Triclinic RbCdAsBr3Cl3 from first principles

This crystal was derived from RbCdSbCl6 (P312) by replacing 50% of the Cl by Br in an ordered pattern, then replacing Sb by As.

How was it computed?
PBEsol: plane-wave DFT (our DFT code), gave the structure
HSE06: hybrid DFT (our DFT code), relaxed for itself
PBE0+SOC: hybrid DFT (our DFT code), relaxed for itself

Computing times, on virtual CPUs of a shared AMD EPYC server
Method | k-points | One run
PBEsol (our DFT code) | 4×4×4 | 76 s on 1 CPU
r2SCAN (our DFT code) | 4×4×4 | 75 s on 1 CPU
HSE06 (our DFT code) | 3×3×3 | 74 s on 2 CPUs
PBE0+SOC (our DFT code) | 3×3×3 | 5.1 min on 8 CPUs
HSE06 (VASP) | 3×3×3 | not given
One run is the wall time to compute the 9-atom cell from scratch, at fixed geometry with those k-points, plus any analysis of its bands, orbitals and charges, which differs between methods. Semilocal runs correct the energies, forces and stresses of HSE06 (our DFT code), PBE0+SOC (our DFT code) and HSE06 (VASP) for a coarse k-mesh, and a single run's time leaves them out.

The formation energy's elemental references include the Br2 molecule. PBE0 is a global hybrid on PBE. PBE0 typically makes a semiconductor's gap 0.5 eV too wide. The HSE06 k-mesh is coarse, which can put its gap about 0.05 eV off.

What does the calculation predict?
Band gap (eV): PBEsol gives 3.21, HSE06 gives 4.08, PBE0+SOC gives 4.68
Formation energy (eV/atom): PBEsol gives −1.093, HSE06 gives −1.098
Volume per atom (Å³): PBEsol gives 32.84, HSE06 gives 34.28, PBE0+SOC gives 34.24
Mean static permittivity: PBEsol gives 13.1
Bulk modulus (GPa): PBEsol gives 14, HSE06 gives 14
Harmonic-mean electron mass (m_e): PBEsol gives 1.252, HSE06 gives 1.282

In PBEsol the gap is nearly direct; the valence edge is mainly Br p and Cl p; the conduction edge is mainly As p and Br p. Local-orbital PBEsol+D3(BJ) in the program SIESTA has no result, as its relaxation didn't settle in 14 steps.

What is known of its stability?
At 0 K, PBEsol finds no imaginary vibration at the zone centre.

Where are the atoms?
The crystal is triclinic, P1 (No. 1), with a = 6.779 Å, b = 6.779 Å, c = 7.399 Å, α = 89.8°, β = 89.9°, γ = 60.4°. Its sites are Br (0.366, 0.654, 0.293), (0.993, 0.369, 0.286), (0.391, 0.989, 0.727); Cl (0.651, 0.988, 0.317), (0.996, 0.621, 0.698), (0.638, 0.382, 0.693); Rb (0.953, 0.999, 0.983); Cd (0.339, 0.332, 0.500); As (0.674, 0.667, 0.503).